Relaxed structures: VNbO4

A uniaxial stress strained VNbO4 along [100]. Positive strain is tensile. Indices refer to the conventional cell of the ordered crystal (Cmmm). On the tetragonal axes of the simpler crystal in which V and Nb aren't told apart, [100] is of the type <110>. The atoms and the rest of the lattice relaxed, so that the only stress is the imposed one.

VNbO4 (Cmmm), spin-polarized, unstable to distortion according to a learned potential, relaxed in PBEsol (VASP):
{"group": "Cmmm", "cell": {"a": 6.568, "b": 6.661, "c": 2.954}, "sites": [["Nb", "2a", 0, 0, 0], ["O", "4g", 0.1966, 0.5, 0], ["O", "4j", 0, 0.2034, 0.5], ["V", "2c", 0, 0.5, 0.5]]}

VNbO4 (Cmmm), -1.2% uniaxial strain along [100], spin-polarized, relaxed in PBEsol (VASP):
{"group": "Cmmm", "cell": {"a": 6.49, "b": 6.652, "c": 2.973}, "sites": [["Nb", "2a", 0, 0, 0], ["O", "4g", 0.1956, 0.5, 0], ["O", "4j", 0, 0.2026, 0.5], ["V", "2c", 0, 0.5, 0.5]]}

VNbO4 (Cmmm), -2.4% uniaxial strain along [100], spin-polarized, relaxed in PBEsol (VASP):
{"group": "Cmmm", "cell": {"a": 6.411, "b": 6.635, "c": 3.0}, "sites": [["Nb", "2a", 0, 0, 0], ["O", "4g", 0.194, 0.5, 0], ["O", "4j", 0, 0.2015, 0.5], ["V", "2c", 0, 0.5, 0.5]]}

VNbO4 (Cmmm), -3.6% uniaxial strain along [100], spin-polarized, relaxed in PBEsol (VASP):
{"group": "Cmmm", "cell": {"a": 6.332, "b": 6.613, "c": 3.032}, "sites": [["Nb", "2a", 0, 0, 0], ["O", "4g", 0.192, 0.5, 0], ["O", "4j", 0, 0.2003, 0.5], ["V", "2c", 0, 0.5, 0.5]]}

VNbO4 (Cmmm), -3.6% uniaxial strain along [100], other dimensions held, spin-polarized, relaxed in PBEsol (VASP):
{"group": "Cmmm", "cell": {"a": 6.332, "b": 6.661, "c": 2.954}, "sites": [["Nb", "2a", 0, 0, 0], ["O", "4g", 0.1936, 0.5, 0], ["O", "4j", 0, 0.204, 0.5], ["V", "2c", 0, 0.5, 0.5]]}
